Relaxed structures: IrCoCu2Al4

One point defect at a time was put into IrCoCu2Al4: Al vacancy (site 2 of 3); Co-on-Al antisite (site 2 of 3); Al vacancy (site 3 of 3). The perfect cell has 32 atoms. Its lattice was held, and the atoms relaxed.

IrCoCu2Al4 (Cmm2), relaxed in PBEsol:
{"group": "Cmm2", "cell": {"a": 5.019, "b": 7.951, "c": 5.1}, "sites": [["Al", "2a", 0, 0, 0.8219], ["Al", "2b", 0, 0.5, 0.171], ["Al", "4c", 0.25, 0.25, 0.5085], ["Co", "2b", 0, 0.5, 0.6761], ["Cu", "4c", 0.25, 0.25, 0.9968], ["Ir", "2a", 0, 0, 0.3204]]}

A neutral Al vacancy (site 2 of 3) in IrCoCu2Al4 (Cmm2), 32-atom cell, relaxed in PBEsol:
{"group": "Fmm2", "cell": {"a": 10.038, "b": 15.902, "c": 10.201}, "sites": [["Al", "4a", 0, 0, 0.0917], ["Al", "8b", 0.25, 0.25, 0.0874], ["Al", "8c", 0, 0.2483, 0.4159], ["Al", "8d", 0.2483, 0, 0.4125], ["Al", "16e", 0.1242, 0.1211, 0.7428], ["Al", "16e", 0.125, 0.1252, 0.2476], ["Co", "8c", 0, 0.2489, 0.6627], ["Co", "8d", 0.242, 0, 0.1592], ["Cu", "16e", 0.1227, 0.1203, 0.5035], ["Cu", "16e", 0.1261, 0.1254, 0.0014], ["Ir", "4a", 0, 0, 0.34], ["Ir", "4a", 0, 0, 0.8464], ["Ir", "8b", 0.25, 0.25, 0.3381]]}

A neutral Co-on-Al antisite (site 2 of 3) in IrCoCu2Al4 (Cmm2), 32-atom cell, spin-polarized, relaxed in PBEsol:
{"group": "Fmm2", "cell": {"a": 10.038, "b": 15.902, "c": 10.201}, "sites": [["Al", "4a", 0, 0, 0.091], ["Al", "8b", 0.25, 0.25, 0.0879], ["Al", "8c", 0, 0.2494, 0.914], ["Al", "8d", 0.2483, 0, 0.4171], ["Al", "16e", 0.124, 0.122, 0.7427], ["Al", "16e", 0.1252, 0.1253, 0.246], ["Co", "4a", 0, 0, 0.5918], ["Co", "8c", 0, 0.2497, 0.6624], ["Co", "8d", 0.246, 0, 0.1635], ["Cu", "16e", 0.1241, 0.1245, 0.5011], ["Cu", "16e", 0.1251, 0.1252, 0.0015], ["Ir", "4a", 0, 0, 0.3406], ["Ir", "4a", 0, 0, 0.846], ["Ir", "8b", 0.25, 0.25, 0.3381]]}

A neutral Al vacancy (site 3 of 3) in IrCoCu2Al4 (Cmm2), 32-atom cell, relaxed in PBEsol:
{"group": "Fmm2", "cell": {"a": 10.038, "b": 15.902, "c": 10.201}, "sites": [["Al", "4a", 0, 0, 0.6623], ["Al", "8b", 0.25, 0.25, 0.1672], ["Al", "8c", 0, 0.2483, 0.3379], ["Al", "8d", 0.2472, 0, 0.3406], ["Al", "16e", 0.1242, 0.1212, 0.9992], ["Al", "16e", 0.1251, 0.1255, 0.4937], ["Co", "4a", 0, 0, 0.4159], ["Co", "4a", 0, 0, 0.9025], ["Co", "8b", 0.25, 0.25, 0.4135], ["Cu", "16e", 0.1224, 0.1197, 0.2476], ["Cu", "16e", 0.1258, 0.1254, 0.753], ["Ir", "8c", 0, 0.2487, 0.0888], ["Ir", "8d", 0.2434, 0, 0.5922]]}
